Hexagonal Zr2TiC from first principles

The starting structure is that of Ti2AlC (P6_3/mmc), with Al replaced by Zr and half of the Ti replaced by Zr in one ordered arrangement.

Method
The geometry is from r2SCAN (our DFT code, 500 eV cutoff) under symmetry constraints. Values from the hybrid HSE06 (our DFT code) and PBEsol (our DFT code) follow a separate relaxation.

Computing times, on virtual CPUs of a shared Intel Xeon server
Method | k-points | One run
r2SCAN (our DFT code) | 14×14×3 | 1.8 min on 1 CPU
r2SCAN (VASP) | 14×14×3 | not given
PBEsol (our DFT code) | 14×14×3 | 44 s on 1 CPU
r2SCAN+SOC (our DFT code) | 14×14×3 | 2.2 min on 2 CPUs
HSE06 (our DFT code) | 11×11×3 | 80 s on 6 CPUs
HISS (our DFT code) | 11×11×3 | 1.7 min on 6 CPUs
RPA@r2SCAN (VASP) | n/a | not given
PBEsol+DMFT (w2dynamics) | 14×14×2 | not given
One run is the wall time to compute the 8-atom cell from scratch, at fixed geometry with those k-points, plus any analysis of its bands, orbitals and charges, which differs between methods. The RPA's time for a cell covers about twenty starts of its program, on the primitive cell and several k-meshes, which count as one run. DMFT's k-points and times are for primitive cells, which can have fewer atoms, and one run covers its bands and all the iterations of its loop.

The formation energy's elemental references include diamond-cubic C. HSE06 tends to make a metal's bands too wide and its moments too large, so a GGA is often nearer to measurement. The density of states is a broadened average over interpolated bands, and can be 20% or more from the value at the Fermi level itself.

Structure
{"space_group": "P-6m2 (No. 187)", "abc_angstrom": [3.182, 3.182, 15.72], "angles": [90, 90, 120], "sites": [["C", "2g", 0, 0, 0.2634], ["Ti", "2i", 0.6667, 0.3333, 0.3329], ["Zr", "1d", 0.3333, 0.6667, 0.5], ["Zr", "1e", 0.6667, 0.3333, 0], ["Zr", "2h", 0.3333, 0.6667, 0.1758]]}

Properties
Property | r2SCAN | HSE06 | PBEsol
Formation energy (eV/atom) | −0.510 | −0.498 | −0.460
Volume per atom (Å³) | 17.23 | 17.06 | 16.65
Bulk modulus (GPa) | n/a | n/a | 124
Density of states at E_F (states/eV per atom) | 0.58 | 0.41 | 0.64
Shear modulus (GPa) | n/a | n/a | 59
Debye temperature from elasticity (K) | n/a | n/a | 408

It has no band gap in r2SCAN, and the states at the Fermi level are mainly Zr d and Ti d. It has none in HSE06 or HISS either. The machine-learned potential SevenNet-0 disagrees on the shear modulus, giving 28 GPa. Dynamical mean-field theory (PBEsol+DMFT in w2dynamics; U = 3.7 eV and J = 0.57 eV on Ti d) describes the paramagnet at 600 K. Such results depend on U and J. The paramagnet is a Fermi liquid. It has a mass enhancement of 1.0 and no large unscreened d moment.

Stability
At 0 K, PBEsol finds no imaginary vibration at the zone centre. The RPA's numerical error is about 5 meV per atom in a crystal with a clear gap and 15 in one without, or at times three times that, so it doesn't resolve smaller differences. In RPA@r2SCAN (VASP), at the r2SCAN geometry, this crystal's formation energy from the elements is −0.452 eV/atom.